Relaxed structures: HfMoC

In HfMoC, every Mo atom was replaced by V, Cr or W. Each began in the structure of HfMoC, and the atoms and the lattice relaxed within its symmetry.

HfCrC (Pnma), held on the lattice of HfMoC, relaxed in PBE (GPAW):
{"group": "Pnma", "cell": {"a": 11.008, "b": 3.156, "c": 4.952}, "sites": [["C", "4c", 0.1178, 0.75, 0.455], ["Cr", "4c", 0.0576, 0.25, 0.6577], ["Hf", "4c", 0.1939, 0.25, 0.1661]]}
